YTlNi6O8 (Pm-3)

The starting structure is that of NaTbPd6O8 (Pm-3), with Pd replaced by Ni, Tb replaced by Y, and Na replaced by Tl.

VASP relaxed the atoms and the lattice in PBE+U, with PBE PAW potentials (O, Ni_pv, Y_sv, Tl_d), a 520 eV cutoff, Gaussian smearing of 0.05 eV, U = 6.2 eV on Ni d and 4×4×4 k-points along the computed cell's own vectors. r2SCAN was run once at that geometry, with no U, from the same starting spins. The spins are collinear and spin–orbit coupling is left out, so no moment has an orbital part. An atom's moment is the part within a sphere round it, so the atoms' moments needn't add up to the cell's. In a test, such moments on V to Ni lay typically 0.2 to 0.4 μB from measured ordered moments. In a test, a search of spin orders like the one below ended with antiparallel spins for three in four known antiferromagnets, and with parallel ones for seven in eight ferromagnets.

Computing times, on virtual CPUs of a shared server
Method | k-points | Work | Runs | Total CPU time
PBE+U (VASP) | 4×4×4 | 1 cell of 16 atoms, relaxed | 7 | 3 h
r2SCAN (VASP) | 4×4×4 | 1 cell of 16 atoms, fixed geometry | 1 | 14 min
A total includes any relaxation, mostly from another method's geometry, and further runs for band edges, spin states, other properties or references, whose cells and meshes can differ.

In a metal, r2SCAN tends to overstate moments. The PBE+U formation energy is against the pure elements, each relaxed by the same method but with no U on Ni. It includes the fitted corrections of Wang et al. (2021) that the Materials Project uses: −0.687 eV for each O and −2.541 eV for each Ni. In a test on known compounds, such values lay typically 0.05 eV per atom from measured enthalpies, and over 0.18 in one case of ten. It doesn't show whether the crystal is stable against other compounds.

The crystal is cubic, Pm-3 (No. 200), with a = 5.678 Å. These and the sites are of the conventional cell, and the computed one has 16 atoms.

Element | Site | Position | Spin moment in PBE+U (μB) | Spin moment in r2SCAN (μB)
O | 8i | 0.2469, 0.2469, 0.2469 | 0.05 | 0.03
Ni | 6f | 0, 1/2, 0.2426 | 1.55 | 1.07
Y | 1a | 0, 0, 0 | −0.03 | −0.02
Tl | 1b | 1/2, 1/2, 1/2 | −0.02 | −0.02

Property | Method and value
Net spin moment of the 16-atom cell | PBE+U gives 9.50 μB, r2SCAN gives 6.50 μB
Formation energy | PBE+U gives −1.210 eV/atom
Volume | PBE+U gives 11.44 Å³ per atom

In PBE+U the state given has parallel spins, and no gap or one of under 0.1 eV. Its spins started with sizes of 3 μB on Ni. The crystal was first relaxed from a start with parallel spins, and two other patterns of signs were then tried at that geometry. The first state is the one given. The nearest other had antiparallel spins that don't cancel, with a net moment of 1.54 μB for this cell, and lay 13 meV per atom of Ni above it. An order that wasn't tried may lie lower. The relaxation kept the symmetry of the atoms and their starting spins. Any distortions of under 0.02 Å were then averaged out. r2SCAN reached another spin state than PBE+U did.